Relaxed structures: Ba2H6CoO6

Biaxial strain was applied to Ba2H6CoO6 in the (010) plane. Positive strain is tensile. The atoms and the rest of the lattice relaxed, so that the only stress is the imposed one.

Ba2H6CoO6 (P21/c), spin-polarized, relaxed in PBE:
{"group": "P2_1/c", "cell": {"a": 5.974, "b": 6.509, "c": 10.297, "beta": 124.25}, "sites": [["Ba", "4e", 0.2233, 0.565, 0.2545], ["Co", "2d", 0.5, 0, 0.5], ["H", "4e", 0.1974, 0.2358, 0.0134], ["H", "4e", 0.2018, 0.6729, 0.5328], ["H", "4e", 0.203, 0.076, 0.1929], ["O", "4e", 0.1093, 0.7219, 0.9512], ["O", "4e", 0.2979, 0.235, 0.9639], ["O", "4e", 0.3455, 0.5251, 0.7574]]}

Ba2H6CoO6 (P21/c), +1.2% biaxial strain in the (010) plane, spin-polarized, relaxed in PBE:
{"group": "P2_1/c", "cell": {"a": 6.046, "b": 6.434, "c": 10.421, "beta": 124.25}, "sites": [["Ba", "4e", 0.225, 0.5655, 0.2534], ["Co", "2d", 0.5, 0, 0.5], ["H", "4e", 0.1993, 0.2339, 0.0136], ["H", "4e", 0.2011, 0.6702, 0.528], ["H", "4e", 0.2049, 0.0761, 0.1961], ["O", "4e", 0.1107, 0.7214, 0.9493], ["O", "4e", 0.2965, 0.2329, 0.9636], ["O", "4e", 0.3507, 0.5223, 0.7605]]}

Ba2H6CoO6 (P21/c), +2.4% biaxial strain in the (010) plane, spin-polarized, relaxed in PBE:
{"group": "P2_1/c", "cell": {"a": 6.117, "b": 6.359, "c": 10.545, "beta": 124.25}, "sites": [["Ba", "4e", 0.2271, 0.5657, 0.2523], ["Co", "2d", 0.5, 0, 0.5], ["H", "4e", 0.2012, 0.2316, 0.0139], ["H", "4e", 0.2019, 0.6681, 0.5231], ["H", "4e", 0.2057, 0.076, 0.1989], ["O", "4e", 0.1152, 0.7194, 0.9476], ["O", "4e", 0.295, 0.2305, 0.9633], ["O", "4e", 0.3548, 0.5191, 0.763]]}

Ba2H6CoO6 (P21/c), +3.6% biaxial strain in the (010) plane, spin-polarized, relaxed in PBE:
{"group": "P2_1/c", "cell": {"a": 6.189, "b": 6.282, "c": 10.669, "beta": 124.25}, "sites": [["Ba", "4e", 0.2296, 0.5656, 0.2514], ["Co", "2d", 0.5, 0, 0.5], ["H", "4e", 0.2031, 0.2288, 0.0143], ["H", "4e", 0.2042, 0.6666, 0.5178], ["H", "4e", 0.2058, 0.0757, 0.2017], ["O", "4e", 0.1223, 0.716, 0.946], ["O", "4e", 0.2934, 0.2274, 0.9631], ["O", "4e", 0.3587, 0.5152, 0.7654]]}

Ba2H6CoO6 (P21/c), +3.6% biaxial strain in the (010) plane, other dimensions held, spin-polarized, relaxed in PBE:
{"group": "P2_1/c", "cell": {"a": 6.189, "b": 6.507, "c": 10.669, "beta": 124.25}, "sites": [["Ba", "4e", 0.2228, 0.5687, 0.2517], ["Co", "2d", 0.5, 0, 0.5], ["H", "4e", 0.2082, 0.6824, 0.5212], ["H", "4e", 0.2104, 0.2301, 0.0127], ["H", "4e", 0.2203, 0.0698, 0.2042], ["O", "4e", 0.1235, 0.7089, 0.9456], ["O", "4e", 0.294, 0.2322, 0.9576], ["O", "4e", 0.3653, 0.525, 0.766]]}
